Relaxed structures: Pt5Ge2

Films of Pt5Ge2 were cut with (001), (100) or (110) faces. Each has the bulk's composition, and bare surfaces. The in-plane lattice was held at the bulk's, and all atoms relaxed.

Pt5Ge2 (C2/c), relaxed in PBEsol:
{"group": "C2/c", "cell": {"a": 10.74, "b": 5.566, "c": 7.455, "beta": 94.44}, "sites": [["Ge", "8f", 0.1706, 0.3982, 0.2608], ["Pt", "4e", 0, 0.0946, 0.25], ["Pt", "8f", 0.1227, 0.2515, 0.9508], ["Pt", "8f", 0.1319, 0.2336, 0.5723]]}

The (001) surface of Pt5Ge2 (C2/c), 11.1 Å film, relaxed in r2SCAN:
21
Lattice="5.6073 0 0 -2.8036 5.4386 0 0 0 23.4151" pbc="T T F"
Pt 1.253 1.532 6.727
Pt -1.451 3.912 6.906
Ge 3.447 1.723 7.619
Ge 0.672 3.63 7.989
Pt 2.276 5.424 7.966
Pt 1.295 1.603 9.414
Pt -1.34 4.307 9.594
Pt 4.118 1.583 10.046
Pt 1.485 4.278 10.412
Ge 2.269 2.243 11.567
Pt 0.431 0.433 11.708
Ge -0.534 4.062 11.848
Pt 4.289 2.026 13.003
Pt 1.315 4.722 13.369
Pt 1.463 1.998 13.821
Pt -1.508 4.701 14.001
Pt 5.079 0.88 15.449
Ge 3.476 2.674 15.426
Ge 0.643 4.582 15.796
Pt 1.353 2.392 16.509
Pt -1.551 4.773 16.688

The (001) surface of Pt5Ge2 (C2/c), 11.1 Å film, relaxed in PBEsol:
21
Lattice="5.5664 0 0 -2.7832 5.37 0 0 0 23.4151" pbc="T T F"
Pt 1.24 1.536 6.729
Pt -1.46 4 6.886
Ge 3.406 1.825 7.679
Pt 5.029 0.081 8.008
Ge 0.658 3.647 7.952
Pt 1.318 1.648 9.423
Pt -1.331 4.316 9.561
Pt 4.125 1.636 10.109
Pt 1.466 4.283 10.385
Ge 2.24 2.274 11.608
Pt 0.457 0.428 11.708
Ge -0.543 3.951 11.807
Pt 4.249 1.942 13.03
Pt 1.342 4.59 13.306
Pt 1.452 1.91 13.854
Pt -1.465 4.577 13.992
Pt 5.029 0.774 15.407
Ge 3.441 2.578 15.463
Ge 0.623 4.4 15.736
Pt 1.324 2.225 16.529
Pt -1.543 4.689 16.686

The (100) surface of Pt5Ge2 (C2/c), 10.7 Å film, relaxed in r2SCAN:
28
Lattice="5.6073 0 0 0 7.4891 0 0 0 22.0083" pbc="T T F"
Ge 0.507 1.598 6.593
Ge 5.1 5.343 6.593
Pt 4.224 0.112 6.946
Pt 4.208 3.07 6.926
Pt 1.383 3.856 6.946
Pt 1.399 6.815 6.926
Pt 2.348 1.604 8.245
Pt 3.26 5.349 8.245
Pt 4.228 3.018 9.66
Pt 1.379 6.763 9.66
Pt 4.092 0.169 9.758
Pt 1.516 3.914 9.758
Ge 0.574 1.559 10.056
Ge 5.033 5.303 10.056
Ge 3.378 0.948 11.953
Ge 2.229 4.693 11.953
Pt 1.288 2.338 12.251
Pt 4.183 3.233 12.349
Pt 4.319 6.083 12.251
Pt 1.425 6.978 12.349
Pt 5.151 0.903 13.764
Pt 0.456 4.648 13.764
Pt 1.42 2.395 15.062
Pt 4.203 3.182 15.082
Pt 4.187 6.14 15.062
Pt 1.405 6.926 15.082
Ge 3.311 0.909 15.415
Ge 2.296 4.653 15.415

The (100) surface of Pt5Ge2 (C2/c), 10.7 Å film, relaxed in PBEsol:
28
Lattice="5.5664 0 0 0 7.4551 0 0 0 22.0083" pbc="T T F"
Ge 0.511 1.51 6.61
Ge 5.055 5.238 6.61
Pt 4.188 0.036 6.982
Pt 4.17 2.971 6.955
Pt 1.379 3.764 6.982
Pt 1.397 6.699 6.955
Pt 2.328 1.514 8.269
Pt 3.238 5.242 8.269
Pt 4.181 2.924 9.671
Pt 1.385 6.651 9.671
Pt 4.069 0.088 9.755
Pt 1.497 3.815 9.755
Ge 0.577 1.47 10.101
Ge 4.99 5.197 10.101
Ge 3.36 1.026 11.908
Ge 2.207 4.754 11.908
Pt 1.286 2.408 12.254
Pt 4.168 3.3 12.338
Pt 4.28 6.136 12.254
Pt 1.398 7.027 12.338
Pt 5.112 0.982 13.739
Pt 0.455 4.709 13.739
Pt 1.404 2.459 15.026
Pt 4.162 6.187 15.026
Pt 4.18 3.252 15.053
Pt 1.386 6.98 15.053
Ge 3.294 0.986 15.399
Ge 2.272 4.713 15.399

The (110) surface of Pt5Ge2 (C2/c), 9.9 Å film, relaxed in r2SCAN:
28
Lattice="7.4891 -0.1263 0 -0.5147 6.0978 0 0 0 21.9429" pbc="T T F"
Pt 2.787 4.376 6.721
Pt -0.013 4.368 6.756
Pt 5.124 5.724 6.807
Ge 5.138 3.324 7.043
Pt 3.26 0.748 7.678
Pt 0.476 0.718 7.788
Ge 1.462 2.888 8.059
Ge 5.494 0.554 8.974
Pt 6.548 2.731 9.145
Pt 3.769 3.038 9.125
Ge 1.407 6.065 9.637
Pt 6.544 5.228 10.323
Pt 1.382 3.743 10.423
Pt 3.746 5.332 10.642
Pt 2.8 1.554 11.301
Pt 5.164 3.143 11.52
Pt 0.003 1.658 11.62
Ge 5.14 0.821 12.306
Pt 2.778 3.848 12.818
Pt -0.002 4.154 12.798
Ge 1.568 0.234 12.969
Ge 5.084 3.998 13.884
Pt 6.586 0.07 14.155
Pt 3.801 0.04 14.265
Ge 1.408 3.562 14.9
Pt 1.422 1.161 15.136
Pt 3.76 2.51 15.222
Pt 6.56 2.518 15.187

The (110) surface of Pt5Ge2 (C2/c), 9.9 Å film, relaxed in PBEsol:
28
Lattice="7.4551 -0.0026 0 -0.4127 6.0343 0 0 0 21.9429" pbc="T T F"
Pt 0.017 4.337 6.812
Pt 2.822 4.387 6.788
Pt 5.112 5.797 6.868
Ge 5.17 3.379 7.052
Pt 3.135 0.828 7.656
Pt 0.367 0.726 7.81
Ge 1.506 2.839 8.055
Ge 5.357 0.743 9.018
Pt 3.821 3.041 9.149
Pt 6.597 2.848 9.181
Ge 1.842 0.04 9.658
Pt 6.543 5.302 10.344
Pt 1.437 3.742 10.412
Pt 3.782 5.329 10.631
Pt 2.849 1.602 11.312
Pt 5.195 3.188 11.531
Pt 0.088 1.629 11.599
Ge 5.202 0.857 12.285
Pt 2.811 3.89 12.794
Pt 0.034 4.082 12.762
Ge 1.688 0.154 12.925
Ge 5.126 4.091 13.888
Pt 6.677 0.171 14.133
Pt 3.909 0.069 14.287
Ge 1.461 3.552 14.891
Pt 1.52 1.133 15.075
Pt 6.615 2.593 15.131
Pt 3.809 2.544 15.155
